Relaxed structures: Hf2MoPd

In Hf2MoPd, every Pd atom was replaced by Cu, Ag or Pt. Each began in the structure of Hf2MoPd, and the atoms and the lattice relaxed within its symmetry.

Hf2MoPd (Fm-3m), relaxed in LDA (VASP):
{"group": "Fm-3m", "cell": {"a": 6.474}, "sites": [["Hf", "8c", 0.25, 0.25, 0.25], ["Mo", "4a", 0, 0, 0], ["Pd", "4b", 0, 0, 0.5]]}

Hf2MoPd (Fm-3m), relaxed in SCAN (GPAW):
{"group": "Fm-3m", "cell": {"a": 6.548}, "sites": [["Hf", "8c", 0.25, 0.25, 0.25], ["Mo", "4a", 0, 0, 0], ["Pd", "4b", 0, 0, 0.5]]}

Hf2MoCu (Fm-3m), relaxed in PBEsol (Quantum ESPRESSO):
{"group": "Fm-3m", "cell": {"a": 6.477}, "sites": [["Cu", "4b", 0, 0, 0.5], ["Hf", "8c", 0.25, 0.25, 0.25], ["Mo", "4a", 0, 0, 0]]}

Hf2MoCu (Fm-3m), relaxed in SCAN (GPAW):
{"group": "Fm-3m", "cell": {"a": 6.497}, "sites": [["Cu", "4b", 0, 0, 0.5], ["Hf", "8c", 0.25, 0.25, 0.25], ["Mo", "4a", 0, 0, 0]]}

Hf2MoAg (Fm-3m), relaxed in PBEsol (Quantum ESPRESSO):
{"group": "Fm-3m", "cell": {"a": 6.623}, "sites": [["Ag", "4b", 0, 0, 0.5], ["Hf", "8c", 0.25, 0.25, 0.25], ["Mo", "4a", 0, 0, 0]]}

Hf2MoAg (Fm-3m), relaxed in LDA (VASP):
{"group": "Fm-3m", "cell": {"a": 6.562}, "sites": [["Ag", "4b", 0, 0, 0.5], ["Hf", "8c", 0.25, 0.25, 0.25], ["Mo", "4a", 0, 0, 0]]}

Hf2MoAg (Fm-3m), relaxed in SCAN (GPAW):
{"group": "Fm-3m", "cell": {"a": 6.639}, "sites": [["Ag", "4b", 0, 0, 0.5], ["Hf", "8c", 0.25, 0.25, 0.25], ["Mo", "4a", 0, 0, 0]]}

Hf2MoPt (Fm-3m), relaxed in SCAN (GPAW):
{"group": "Fm-3m", "cell": {"a": 6.53}, "sites": [["Hf", "8c", 0.25, 0.25, 0.25], ["Mo", "4a", 0, 0, 0], ["Pt", "4b", 0, 0, 0.5]]}

Hf2MoCu (Fm-3m), held on the lattice of Hf2MoPd, relaxed in r2SCAN (VASP):
{"group": "Fm-3m", "cell": {"a": 6.575}, "sites": [["Cu", "4b", 0, 0, 0.5], ["Hf", "8c", 0.25, 0.25, 0.25], ["Mo", "4a", 0, 0, 0]]}

Hf2MoCu (Fm-3m), held on the lattice of Hf2MoPd, relaxed in PBEsol (Quantum ESPRESSO):
{"group": "Fm-3m", "cell": {"a": 6.53}, "sites": [["Cu", "4b", 0, 0, 0.5], ["Hf", "8c", 0.25, 0.25, 0.25], ["Mo", "4a", 0, 0, 0]]}

Hf2MoCu (Fm-3m), held on the lattice of Hf2MoPd, relaxed in SCAN (GPAW):
{"group": "Fm-3m", "cell": {"a": 6.548}, "sites": [["Cu", "4b", 0, 0, 0.5], ["Hf", "8c", 0.25, 0.25, 0.25], ["Mo", "4a", 0, 0, 0]]}
